Relaxed structures: Cs4CdPb3Br12

In Cs4CdPb3Br12, every Cd atom was replaced by Ca, Ge or Sn. Each began in the structure of Cs4CdPb3Br12, and the atoms and the lattice relaxed within its symmetry.

Cs4CdPb3Br12 (Im-3m), unstable to distortion according to a learned potential, relaxed in LAK (VASP):
{"group": "Im-3m", "cell": {"a": 11.76}, "sites": [["Br", "12d", 0, 0.25, 0.5], ["Br", "12e", 0, 0, 0.2404], ["Cd", "2a", 0, 0, 0], ["Cs", "8c", 0.25, 0.25, 0.25], ["Pb", "6b", 0, 0, 0.5]]}

Cs4CaPb3Br12 (Im-3m), unstable to distortion according to a learned potential, relaxed in PBEsol (VASP):
{"group": "Im-3m", "cell": {"a": 11.647}, "sites": [["Br", "12d", 0, 0.25, 0.5], ["Br", "12e", 0, 0, 0.2446], ["Ca", "2a", 0, 0, 0], ["Cs", "8c", 0.25, 0.25, 0.25], ["Pb", "6b", 0, 0, 0.5]]}

Cs4CaPb3Br12 (Im-3m), unstable to distortion according to a learned potential, relaxed in LAK (VASP):
{"group": "Im-3m", "cell": {"a": 11.822}, "sites": [["Br", "12d", 0, 0.25, 0.5], ["Br", "12e", 0, 0, 0.2432], ["Ca", "2a", 0, 0, 0], ["Cs", "8c", 0.25, 0.25, 0.25], ["Pb", "6b", 0, 0, 0.5]]}

Cs4Pb3GeBr12 (Im-3m), unstable to distortion according to a learned potential, relaxed in PBEsol (VASP):
{"group": "Im-3m", "cell": {"a": 11.553}, "sites": [["Br", "12d", 0, 0.25, 0.5], ["Br", "12e", 0, 0, 0.2405], ["Cs", "8c", 0.25, 0.25, 0.25], ["Ge", "2a", 0, 0, 0], ["Pb", "6b", 0, 0, 0.5]]}

Cs4Pb3GeBr12 (Im-3m), unstable to distortion according to a learned potential, relaxed in LAK (VASP):
{"group": "Im-3m", "cell": {"a": 11.774}, "sites": [["Br", "12d", 0, 0.25, 0.5], ["Br", "12e", 0, 0, 0.2412], ["Cs", "8c", 0.25, 0.25, 0.25], ["Ge", "2a", 0, 0, 0], ["Pb", "6b", 0, 0, 0.5]]}

Cs4SnPb3Br12 (Im-3m), unstable to distortion according to a learned potential, relaxed in LAK (VASP):
{"group": "Im-3m", "cell": {"a": 11.907}, "sites": [["Br", "12d", 0, 0.25, 0.5], ["Br", "12e", 0, 0, 0.2477], ["Cs", "8c", 0.25, 0.25, 0.25], ["Pb", "6b", 0, 0, 0.5], ["Sn", "2a", 0, 0, 0]]}
